Relaxed structures: Zr10AlPb6Sn

In Zr10AlPb6Sn, every Pb atom was replaced by Si, Cd or In. Each began in the structure of Zr10AlPb6Sn, and the atoms and the lattice relaxed within its symmetry.

Zr10AlPb6Sn (P-31m), relaxed in PBEsol (GPAW):
{"group": "P-31m", "cell": {"a": 8.776, "c": 5.905}, "sites": [["Al", "1b", 0, 0, 0.5], ["Pb", "6k", 0, 0.3856, 0.2468], ["Sn", "1a", 0, 0, 0], ["Zr", "2c", "1/3", "2/3", 0], ["Zr", "2d", "1/3", "2/3", 0.5], ["Zr", "6k", 0, 0.274, 0.7405]]}

Zr10AlPb6Sn (P-31m), relaxed in TPSS (VASP):
{"group": "P-31m", "cell": {"a": 8.857, "c": 5.963}, "sites": [["Al", "1b", 0, 0, 0.5], ["Pb", "6k", 0, 0.386, 0.2463], ["Sn", "1a", 0, 0, 0], ["Zr", "2c", "1/3", "2/3", 0], ["Zr", "2d", "1/3", "2/3", 0.5], ["Zr", "6k", 0, 0.2733, 0.7395]]}

Zr10AlPb6Sn (P-31m), relaxed in vdW-DF-cx (SIESTA):
{"group": "P-31m", "cell": {"a": 8.84, "c": 5.948}, "sites": [["Al", "1b", 0, 0, 0.5], ["Pb", "6k", 0, 0.3857, 0.2462], ["Sn", "1a", 0, 0, 0], ["Zr", "2c", "1/3", "2/3", 0], ["Zr", "2d", "1/3", "2/3", 0.5], ["Zr", "6k", 0, 0.2737, 0.7397]]}

Zr10AlSi6Sn (P-31m), relaxed in PBEsol (GPAW):
{"group": "P-31m", "cell": {"a": 8.239, "c": 5.638}, "sites": [["Al", "1b", 0, 0, 0.5], ["Si", "6k", 0, 0.3823, 0.2474], ["Sn", "1a", 0, 0, 0], ["Zr", "2c", "1/3", "2/3", 0], ["Zr", "2d", "1/3", "2/3", 0.5], ["Zr", "6k", 0, 0.2863, 0.7401]]}

Zr10AlSi6Sn (P-31m), relaxed in vdW-DF-cx (SIESTA):
{"group": "P-31m", "cell": {"a": 8.283, "c": 5.675}, "sites": [["Al", "1b", 0, 0, 0.5], ["Si", "6k", 0, 0.3822, 0.247], ["Sn", "1a", 0, 0, 0], ["Zr", "2c", "1/3", "2/3", 0], ["Zr", "2d", "1/3", "2/3", 0.5], ["Zr", "6k", 0, 0.2866, 0.7394]]}

Zr10AlCd6Sn (P-31m), relaxed in PBEsol (GPAW):
{"group": "P-31m", "cell": {"a": 8.685, "c": 5.779}, "sites": [["Al", "1b", 0, 0, 0.5], ["Cd", "6k", 0, 0.3799, 0.2449], ["Sn", "1a", 0, 0, 0], ["Zr", "2c", "1/3", "2/3", 0], ["Zr", "2d", "1/3", "2/3", 0.5], ["Zr", "6k", 0, 0.2836, 0.74]]}

Zr10AlCd6Sn (P-31m), relaxed in vdW-DF-cx (SIESTA):
{"group": "P-31m", "cell": {"a": 8.721, "c": 5.824}, "sites": [["Al", "1b", 0, 0, 0.5], ["Cd", "6k", 0, 0.3787, 0.2442], ["Sn", "1a", 0, 0, 0], ["Zr", "2c", "1/3", "2/3", 0], ["Zr", "2d", "1/3", "2/3", 0.5], ["Zr", "6k", 0, 0.2851, 0.7392]]}

Zr10AlIn6Sn (P-31m), relaxed in PBEsol (GPAW):
{"group": "P-31m", "cell": {"a": 8.71, "c": 5.847}, "sites": [["Al", "1b", 0, 0, 0.5], ["In", "6k", 0, 0.3821, 0.244], ["Sn", "1a", 0, 0, 0], ["Zr", "2c", "1/3", "2/3", 0], ["Zr", "2d", "1/3", "2/3", 0.5], ["Zr", "6k", 0, 0.2757, 0.7387]]}

Zr10AlIn6Sn (P-31m), relaxed in TPSS (VASP):
{"group": "P-31m", "cell": {"a": 8.774, "c": 5.905}, "sites": [["Al", "1b", 0, 0, 0.5], ["In", "6k", 0, 0.3823, 0.243], ["Sn", "1a", 0, 0, 0], ["Zr", "2c", "1/3", "2/3", 0], ["Zr", "2d", "1/3", "2/3", 0.5], ["Zr", "6k", 0, 0.2752, 0.7372]]}

Zr10AlIn6Sn (P-31m), relaxed in vdW-DF-cx (SIESTA):
{"group": "P-31m", "cell": {"a": 8.763, "c": 5.889}, "sites": [["Al", "1b", 0, 0, 0.5], ["In", "6k", 0, 0.3821, 0.2431], ["Sn", "1a", 0, 0, 0], ["Zr", "2c", "1/3", "2/3", 0], ["Zr", "2d", "1/3", "2/3", 0.5], ["Zr", "6k", 0, 0.276, 0.7375]]}

Zr10AlIn6Sn (P-31m), held on the lattice of Zr10AlPb6Sn, relaxed in r2SCAN (VASP):
{"group": "P-31m", "cell": {"a": 8.879, "c": 5.979}, "sites": [["Al", "1b", 0, 0, 0.5], ["In", "6k", 0, 0.3845, 0.2439], ["Sn", "1a", 0, 0, 0], ["Zr", "2c", "1/3", "2/3", 0], ["Zr", "2d", "1/3", "2/3", 0.5], ["Zr", "6k", 0, 0.2715, 0.7368]]}

Zr10AlIn6Sn (P-31m), held on the lattice of Zr10AlPb6Sn, relaxed in PBEsol (GPAW):
{"group": "P-31m", "cell": {"a": 8.776, "c": 5.905}, "sites": [["Al", "1b", 0, 0, 0.5], ["In", "6k", 0, 0.3828, 0.2444], ["Sn", "1a", 0, 0, 0], ["Zr", "2c", "1/3", "2/3", 0], ["Zr", "2d", "1/3", "2/3", 0.5], ["Zr", "6k", 0, 0.2746, 0.7387]]}

Zr10AlIn6Sn (P-31m), held on the lattice of Zr10AlPb6Sn, relaxed in vdW-DF-cx (SIESTA):
{"group": "P-31m", "cell": {"a": 8.84, "c": 5.948}, "sites": [["Al", "1b", 0, 0, 0.5], ["In", "6k", 0, 0.3828, 0.2434], ["Sn", "1a", 0, 0, 0], ["Zr", "2c", "1/3", "2/3", 0], ["Zr", "2d", "1/3", "2/3", 0.5], ["Zr", "6k", 0, 0.2749, 0.7374]]}
